Relaxed structures: AlGa3P2Sb2

Biaxial strain was applied to AlGa3P2Sb2 in the (100) plane. Positive strain is tensile. Indices refer to the conventional cell of the ordered crystal (C2). On the tetragonal axes of the simpler crystal in which Ga and Al aren't told apart, (100) is of the type {001}. The atoms and the rest of the lattice relaxed, so that the only stress is the imposed one.

AlGa3P2Sb2 (C2), relaxed in LDA (CP2K):
{"group": "C2", "cell": {"a": 12.757, "b": 5.741, "c": 5.74, "beta": 116.73}, "sites": [["Al", "2b", 0, 0.5865, 0.5], ["Ga", "2a", 0, 0.1627, 0], ["Ga", "4c", 0.25, 0.625, 0.2861], ["P", "4c", 0.1254, 0.3746, 0.3752], ["Sb", "4c", 0.1247, 0.8758, 0.8756]]}

AlGa3P2Sb2 (C2), -1% biaxial strain in the (100) plane, relaxed in r2SCAN (our DFT code):
{"group": "C2", "cell": {"a": 12.959, "b": 5.747, "c": 5.745, "beta": 116.3}, "sites": [["Al", "2b", 0, 0.5852, 0.5], ["Ga", "2a", 0, 0.1629, 0], ["Ga", "4c", 0.2499, 0.6254, 0.2865], ["P", "4c", 0.1255, 0.3747, 0.3751], ["Sb", "4c", 0.1247, 0.8758, 0.8754]]}

AlGa3P2Sb2 (C2), -1% biaxial strain in the (100) plane, relaxed in PBEsol (our DFT code):
{"group": "C2", "cell": {"a": 12.921, "b": 5.73, "c": 5.729, "beta": 116.32}, "sites": [["Al", "2a", 0, 0.1655, 0], ["Ga", "2b", 0, 0.5862, 0.5], ["Ga", "4c", 0.2499, 0.1246, 0.7129], ["P", "4c", 0.1257, 0.3756, 0.3764], ["Sb", "4c", 0.1247, 0.8739, 0.8738]]}

AlGa3P2Sb2 (C2), -1% biaxial strain in the (100) plane, relaxed in LDA (CP2K):
{"group": "C2", "cell": {"a": 12.826, "b": 5.684, "c": 5.683, "beta": 116.29}, "sites": [["Al", "2b", 0, 0.5861, 0.5], ["Ga", "2a", 0, 0.163, 0], ["Ga", "4c", 0.25, 0.625, 0.2864], ["P", "4c", 0.1255, 0.3747, 0.3753], ["Sb", "4c", 0.1247, 0.8757, 0.8756]]}

AlGa3P2Sb2 (C2), -2% biaxial strain in the (100) plane, relaxed in r2SCAN (our DFT code):
{"group": "C2", "cell": {"a": 13.025, "b": 5.689, "c": 5.687, "beta": 115.87}, "sites": [["Al", "2b", 0, 0.5848, 0.5], ["Ga", "2a", 0, 0.1632, 0], ["Ga", "4c", 0.25, 0.6254, 0.2867], ["P", "4c", 0.1255, 0.3747, 0.3752], ["Sb", "4c", 0.1248, 0.8758, 0.8754]]}

AlGa3P2Sb2 (C2), -2% biaxial strain in the (100) plane, relaxed in PBEsol (our DFT code):
{"group": "C2", "cell": {"a": 12.991, "b": 5.672, "c": 5.671, "beta": 115.88}, "sites": [["Al", "2a", 0, 0.166, 0], ["Ga", "2b", 0, 0.5859, 0.5], ["Ga", "4c", 0.25, 0.1246, 0.7127], ["P", "4c", 0.1258, 0.3755, 0.3764], ["Sb", "4c", 0.1247, 0.8739, 0.8739]]}

AlGa3P2Sb2 (C2), -2% biaxial strain in the (100) plane, relaxed in LDA (CP2K):
{"group": "C2", "cell": {"a": 12.895, "b": 5.626, "c": 5.625, "beta": 115.86}, "sites": [["Al", "2b", 0, 0.5856, 0.5], ["Ga", "2a", 0, 0.1634, 0], ["Ga", "4c", 0.25, 0.1251, 0.7134], ["P", "4c", 0.1256, 0.3748, 0.3754], ["Sb", "4c", 0.1247, 0.8756, 0.8755]]}

AlGa3P2Sb2 (C2), -3% biaxial strain in the (100) plane, relaxed in r2SCAN (our DFT code):
{"group": "C2", "cell": {"a": 13.091, "b": 5.631, "c": 5.629, "beta": 115.46}, "sites": [["Al", "2b", 0, 0.5842, 0.5], ["Ga", "2a", 0, 0.1635, 0], ["Ga", "4c", 0.2499, 0.6256, 0.287], ["P", "4c", 0.1256, 0.3748, 0.3752], ["Sb", "4c", 0.1248, 0.8758, 0.8752]]}

AlGa3P2Sb2 (C2), -3% biaxial strain in the (100) plane, relaxed in PBEsol (our DFT code):
{"group": "C2", "cell": {"a": 13.062, "b": 5.614, "c": 5.613, "beta": 115.44}, "sites": [["Al", "2a", 0, 0.1667, 0], ["Ga", "2b", 0, 0.5855, 0.5], ["Ga", "4c", 0.25, 0.1245, 0.7124], ["P", "4c", 0.1258, 0.3754, 0.3765], ["Sb", "4c", 0.1248, 0.874, 0.8741]]}

AlGa3P2Sb2 (C2), -3% biaxial strain in the (100) plane, relaxed in LDA (CP2K):
{"group": "C2", "cell": {"a": 12.963, "b": 5.569, "c": 5.568, "beta": 115.43}, "sites": [["Al", "2b", 0, 0.5849, 0.5], ["Ga", "2a", 0, 0.1638, 0], ["Ga", "4c", 0.25, 0.1252, 0.7131], ["P", "4c", 0.1256, 0.3748, 0.3755], ["Sb", "4c", 0.1247, 0.8755, 0.8753]]}

AlGa3P2Sb2 (C2), -3% biaxial strain in the (100) plane, other dimensions held, relaxed in r2SCAN (our DFT code):
{"group": "C2", "cell": {"a": 12.815, "b": 5.631, "c": 5.629, "beta": 116.03}, "sites": [["Al", "2b", 0, 0.5844, 0.5], ["Ga", "2a", 0, 0.164, 0], ["Ga", "4c", 0.25, 0.6254, 0.2872], ["P", "4c", 0.1257, 0.3746, 0.3752], ["Sb", "4c", 0.1247, 0.8758, 0.8754]]}

AlGa3P2Sb2 (C2), -3% biaxial strain in the (100) plane, other dimensions held, relaxed in PBEsol (our DFT code):
{"group": "C2", "cell": {"a": 12.771, "b": 5.614, "c": 5.613, "beta": 116.07}, "sites": [["Al", "2b", 0, 0.5836, 0.5], ["Ga", "2a", 0, 0.165, 0], ["Ga", "4c", 0.25, 0.6253, 0.2876], ["P", "4c", 0.1259, 0.3743, 0.3751], ["Sb", "4c", 0.1246, 0.8761, 0.8756]]}

AlGa3P2Sb2 (C2), -3% biaxial strain in the (100) plane, other dimensions held, relaxed in LDA (CP2K):
{"group": "C2", "cell": {"a": 12.681, "b": 5.569, "c": 5.568, "beta": 116.03}, "sites": [["Al", "2b", 0, 0.5853, 0.5], ["Ga", "2a", 0, 0.1643, 0], ["Ga", "4c", 0.25, 0.1249, 0.713], ["P", "4c", 0.1256, 0.3747, 0.3756], ["Sb", "4c", 0.1246, 0.8756, 0.8756]]}
